Computed properties of Au2As2S3TeSe2 (Cm)

Au2As2S3TeSe2 was modelled from Ag2Sb2S3Te3 (Cm; itself made from AgPS3 by substitution) by replacing Sb by As, then replacing 66.7% of the Te by Se in an ordered pattern, then replacing Ag by Au.

Structure relaxed by PBE in the program GPAW. Relaxed separately: the machine-learned potential PET-OMAD-S.

Computing times, on virtual CPUs of a shared server
Method | k-points | One run
PBE (GPAW) | 5×5×6 | 1.8 min on 8 CPUs
r2SCAN (VASP) | 5×5×6 | not given
PET-OMAD-S | n/a | under 1 s on 1 CPU
One run is the wall time to compute the 10-atom cell from scratch, at fixed geometry with those k-points, plus any analysis of its bands, orbitals and charges, which differs between methods.

A machine-learned potential finds that this structure, once disturbed, distorts and gains at least 23 meV per atom. The density of states is a broadened average over interpolated bands, and can be 20% or more from the value at the Fermi level itself. The formation energy's elemental references include the S8 molecule.

data_Au2As2S3TeSe2
_symmetry_space_group_name_H-M 'Cm'
_symmetry_Int_Tables_number 8
_cell_length_a 10.361
_cell_length_b 8.096
_cell_length_c 8.363
_cell_angle_alpha 90
_cell_angle_beta 127.64
_cell_angle_gamma 90
loop_
_atom_site_label
_atom_site_fract_x
_atom_site_fract_y
_atom_site_fract_z
S1 0.6869 0 0.1193
S2 0.0028 0.2985 0.564
Au1 0.4855 0.2403 0.9071
As1 0.7087 0 0.6782
As2 0.31 0 0.4387
Se1 0.2751 0 0.7508
Te1 0.184 0 0.0199
Se2 0.8589 0 0.0509

Method | Formation energy (eV/atom) | Volume per atom (Å³) | Density of states at E_F (states/eV per atom)
PBE | 0.034 | 27.77 | 0.37
PET-OMAD-S | 0.045 | 25.25 | n/a

It has no band gap in PBE, and the states at the Fermi level are mainly S p, Au d and Se p.

At 0 K, PET-OMAD-S finds almost no stiffness against one strain. In PBE it is unstable against its elements.